Relaxed structures: HfZrSe3Te

In HfZrSe3Te, one Te atom in 4 was replaced by S, As or Sb. All runs used one cell of 24 atoms, in which the atoms and the lattice relaxed.

S substituting for Te in HfZrSe3Te (P3m1), 1 in 4, relaxed in r2SCAN+D3(BJ) (VASP):
{"group": "P3m1", "cell": {"a": 7.59, "c": 12.649}, "sites": [["Hf", "1b", "1/3", "2/3", 0.5117], ["Hf", "3d", 0.326, 0.163, 0.5103], ["S", "1a", 0, 0, 0.4032], ["Se", "1a", 0, 0, 0.8707], ["Se", "1c", "2/3", "1/3", 0.118], ["Se", "1c", "2/3", "1/3", 0.6269], ["Se", "3d", 0.0008, 0.5004, 0.8716], ["Se", "3d", 0.166, 0.332, 0.119], ["Se", "3d", 0.1682, 0.3364, 0.6305], ["Te", "3d", 0.5004, 0.0008, 0.365], ["Zr", "1b", "1/3", "2/3", 0.9959], ["Zr", "3d", 0.3332, 0.1666, 0.9947]]}

S substituting for Te in HfZrSe3Te (P3m1), 1 in 4, relaxed in rev-vdW-DF2 (VASP):
{"group": "P3m1", "cell": {"a": 7.544, "c": 12.584}, "sites": [["Hf", "1b", "1/3", "2/3", 0.512], ["Hf", "3d", 0.326, 0.163, 0.5099], ["S", "1a", 0, 0, 0.3997], ["Se", "1a", 0, 0, 0.8678], ["Se", "1c", "2/3", "1/3", 0.1213], ["Se", "1c", "2/3", "1/3", 0.6297], ["Se", "3d", 0.0009, 0.5004, 0.869], ["Se", "3d", 0.1659, 0.3317, 0.1224], ["Se", "3d", 0.168, 0.336, 0.6336], ["Te", "3d", 0.5004, 0.0007, 0.3613], ["Zr", "1b", "1/3", "2/3", 0.9963], ["Zr", "3d", 0.3332, 0.1666, 0.995]]}

As substituting for Te in HfZrSe3Te (P3m1), 1 in 4, relaxed in r2SCAN+D3(BJ) (VASP):
{"group": "P3m1", "cell": {"a": 7.577, "c": 12.6}, "sites": [["As", "1a", 0, 0, 0.3844], ["Hf", "1b", "1/3", "2/3", 0.514], ["Hf", "3d", 0.3229, 0.1614, 0.5109], ["Se", "1a", 0, 0, 0.8711], ["Se", "1c", "2/3", "1/3", 0.1196], ["Se", "1c", "2/3", "1/3", 0.6268], ["Se", "3d", 0.0006, 0.5003, 0.8717], ["Se", "3d", 0.166, 0.3319, 0.1205], ["Se", "3d", 0.1685, 0.3369, 0.6326], ["Te", "3d", 0.0007, 0.5003, 0.3644], ["Zr", "1b", "1/3", "2/3", 0.9968], ["Zr", "3d", 0.3332, 0.1666, 0.9955]]}

As substituting for Te in HfZrSe3Te (P3m1), 1 in 4, relaxed in rev-vdW-DF2 (VASP):
{"group": "P3m1", "cell": {"a": 7.542, "c": 12.513}, "sites": [["As", "1a", 0, 0, 0.3792], ["Hf", "1b", "1/3", "2/3", 0.5135], ["Hf", "3d", 0.3233, 0.1617, 0.5103], ["Se", "1a", 0, 0, 0.8686], ["Se", "1c", "2/3", "1/3", 0.1231], ["Se", "1c", "2/3", "1/3", 0.6296], ["Se", "3d", 0.0007, 0.5003, 0.8693], ["Se", "3d", 0.1658, 0.3316, 0.1243], ["Se", "3d", 0.1683, 0.3366, 0.6354], ["Te", "3d", 0.0006, 0.5003, 0.3609], ["Zr", "1b", "1/3", "2/3", 0.9975], ["Zr", "3d", 0.3332, 0.1666, 0.9961]]}

Sb substituting for Te in HfZrSe3Te (P3m1), 1 in 4, relaxed in r2SCAN+D3(BJ) (VASP):
{"group": "P3m1", "cell": {"a": 7.58, "c": 12.744}, "sites": [["Hf", "1b", "1/3", "2/3", 0.5154], ["Hf", "3d", 0.3309, 0.1655, 0.5159], ["Sb", "1a", 0, 0, 0.361], ["Se", "1a", 0, 0, 0.8721], ["Se", "1c", "2/3", "1/3", 0.118], ["Se", "1c", "2/3", "1/3", 0.6311], ["Se", "3d", 0.0006, 0.5003, 0.8723], ["Se", "3d", 0.1661, 0.3321, 0.1182], ["Se", "3d", 0.1674, 0.3348, 0.6324], ["Te", "3d", 0.0007, 0.5003, 0.3682], ["Zr", "1b", "1/3", "2/3", 0.9966], ["Zr", "3d", 0.3335, 0.1668, 0.9948]]}

Sb substituting for Te in HfZrSe3Te (P3m1), 1 in 4, relaxed in rev-vdW-DF2 (VASP):
{"group": "P3m1", "cell": {"a": 7.532, "c": 12.666}, "sites": [["Hf", "1b", "1/3", "2/3", 0.5152], ["Hf", "3d", 0.3319, 0.1659, 0.5155], ["Sb", "1a", 0, 0, 0.3561], ["Se", "1a", 0, 0, 0.8694], ["Se", "1c", "2/3", "1/3", 0.1216], ["Se", "1c", "2/3", "1/3", 0.6346], ["Se", "3d", 0.0009, 0.5005, 0.8696], ["Se", "3d", 0.1658, 0.3317, 0.1221], ["Se", "3d", 0.1672, 0.3344, 0.6354], ["Te", "3d", 0.0005, 0.5003, 0.3641], ["Zr", "1b", "1/3", "2/3", 0.9973], ["Zr", "3d", 0.3336, 0.1668, 0.9952]]}
